Relaxed structures: Hg2STe

In Hg2STe, one Te atom in 7 was replaced by Se, Sb or I. All runs used one cell of 28 atoms, in which the atoms and the lattice relaxed.

Hg2STe (R3m), relaxed in r2SCAN+D4 (VASP):
{"group": "R3m", "cell": {"a": 4.407, "c": 21.656}, "sites": [["Hg", "3a", 0, 0, 0.5072], ["Hg", "3a", 0, 0, 0.9915], ["S", "3a", 0, 0, 0.8743], ["Te", "3a", 0, 0, 0.377]]}

Se substituting for Te in Hg2STe (R3m), 1 in 7, relaxed in PBEsol (VASP):
{"group": "R3", "cell": {"a": 11.547, "c": 21.479}, "sites": [["Hg", "3a", 0, 0, 0.3603], ["Hg", "3a", 0, 0, 0.8503], ["Hg", "9b", 0.0464, 0.8083, 0.0306], ["Hg", "9b", 0.0554, 0.8164, 0.5136], ["Hg", "9b", 0.1399, 0.4303, 0.3652], ["Hg", "9b", 0.1504, 0.4394, 0.851], ["S", "3a", 0, 0, 0.7322], ["S", "9b", 0.0488, 0.8115, 0.3963], ["S", "9b", 0.1446, 0.4314, 0.7329], ["Se", "3a", 0, 0, 0.2347], ["Te", "9b", 0.0491, 0.8076, 0.9002], ["Te", "9b", 0.146, 0.4252, 0.2344]]}

Se substituting for Te in Hg2STe (R3m), 1 in 7, relaxed in PBE (CP2K):
{"group": "R3", "cell": {"a": 11.823, "c": 21.972}, "sites": [["Hg", "3a", 0, 0, 0.0682], ["Hg", "3a", 0, 0, 0.5787], ["Hg", "9b", 0.0431, 0.2365, 0.73], ["Hg", "9b", 0.0441, 0.2267, 0.2442], ["Hg", "9b", 0.1418, 0.7125, 0.0645], ["Hg", "9b", 0.1491, 0.7215, 0.582], ["S", "3a", 0, 0, 0.6963], ["S", "9b", 0.0464, 0.2352, 0.362], ["S", "9b", 0.1447, 0.7154, 0.6988], ["Se", "3a", 0, 0, 0.1941], ["Te", "9b", 0.0534, 0.241, 0.861], ["Te", "9b", 0.1412, 0.7159, 0.1951]]}

Sb substituting for Te in Hg2STe (R3m), 1 in 7, relaxed in PBEsol (VASP):
{"group": "R3", "cell": {"a": 11.533, "c": 21.735}, "sites": [["Hg", "3a", 0, 0, 0.2169], ["Hg", "3a", 0, 0, 0.7035], ["Hg", "9b", 0.0446, 0.8071, 0.8884], ["Hg", "9b", 0.0462, 0.8057, 0.3741], ["Hg", "9b", 0.146, 0.4256, 0.2215], ["Hg", "9b", 0.1498, 0.4391, 0.7034], ["S", "3a", 0, 0, 0.588], ["S", "9b", 0.0461, 0.8079, 0.2577], ["S", "9b", 0.1401, 0.4266, 0.5876], ["Sb", "3a", 0, 0, 0.0921], ["Te", "9b", 0.053, 0.8139, 0.7586], ["Te", "9b", 0.1403, 0.4273, 0.0918]]}

Sb substituting for Te in Hg2STe (R3m), 1 in 7, relaxed in PBE (CP2K):
{"group": "R3", "cell": {"a": 11.819, "c": 22.228}, "sites": [["Hg", "3a", 0, 0, 0.2162], ["Hg", "3a", 0, 0, 0.7035], ["Hg", "9b", 0.0428, 0.8058, 0.8887], ["Hg", "9b", 0.0461, 0.8055, 0.3736], ["Hg", "9b", 0.1461, 0.4256, 0.222], ["Hg", "9b", 0.1491, 0.4388, 0.7033], ["S", "3a", 0, 0, 0.5884], ["S", "9b", 0.0462, 0.8075, 0.2577], ["S", "9b", 0.1396, 0.427, 0.5879], ["Sb", "3a", 0, 0, 0.0912], ["Te", "9b", 0.0525, 0.8135, 0.7585], ["Te", "9b", 0.1409, 0.428, 0.0918]]}

I substituting for Te in Hg2STe (R3m), 1 in 7, relaxed in PBEsol (VASP):
{"group": "R3", "cell": {"a": 11.647, "c": 21.664}, "sites": [["Hg", "3a", 0, 0, 0.1499], ["Hg", "3a", 0, 0, 0.6219], ["Hg", "9b", 0.0428, 0.2343, 0.3011], ["Hg", "9b", 0.0531, 0.2599, 0.8222], ["Hg", "9b", 0.1433, 0.7192, 0.6333], ["Hg", "9b", 0.1487, 0.7217, 0.153], ["I", "3a", 0, 0, 0.766], ["S", "3a", 0, 0, 0.2679], ["S", "9b", 0.0495, 0.2367, 0.9372], ["S", "9b", 0.1447, 0.7172, 0.2701], ["Te", "9b", 0.0539, 0.2393, 0.4326], ["Te", "9b", 0.1398, 0.7114, 0.7651]]}

I substituting for Te in Hg2STe (R3m), 1 in 7, relaxed in r2SCAN+D4 (VASP):
{"group": "R3", "cell": {"a": 11.713, "c": 21.736}, "sites": [["Hg", "3a", 0, 0, 0.379], ["Hg", "3a", 0, 0, 0.8512], ["Hg", "9b", 0.0547, 0.81, 0.0345], ["Hg", "9b", 0.057, 0.8163, 0.5135], ["Hg", "9b", 0.1247, 0.4033, 0.844], ["Hg", "9b", 0.1415, 0.434, 0.3651], ["I", "3a", 0, 0, 0.2333], ["S", "3a", 0, 0, 0.7324], ["S", "9b", 0.0517, 0.8123, 0.3961], ["S", "9b", 0.1471, 0.4301, 0.7291], ["Te", "9b", 0.0444, 0.806, 0.902], ["Te", "9b", 0.1486, 0.4268, 0.2336]]}

I substituting for Te in Hg2STe (R3m), 1 in 7, relaxed in PBE (CP2K):
{"group": "R3", "cell": {"a": 11.93, "c": 22.23}, "sites": [["Hg", "3a", 0, 0, 0.236], ["Hg", "3a", 0, 0, 0.7067], ["Hg", "9b", 0.0542, 0.8142, 0.371], ["Hg", "9b", 0.0544, 0.8109, 0.8908], ["Hg", "9b", 0.1262, 0.4054, 0.7009], ["Hg", "9b", 0.142, 0.4325, 0.2222], ["I", "3a", 0, 0, 0.0908], ["S", "3a", 0, 0, 0.5892], ["S", "9b", 0.0502, 0.8115, 0.2545], ["S", "9b", 0.1463, 0.4292, 0.5869], ["Te", "9b", 0.045, 0.8071, 0.7587], ["Te", "9b", 0.147, 0.4273, 0.0908]]}
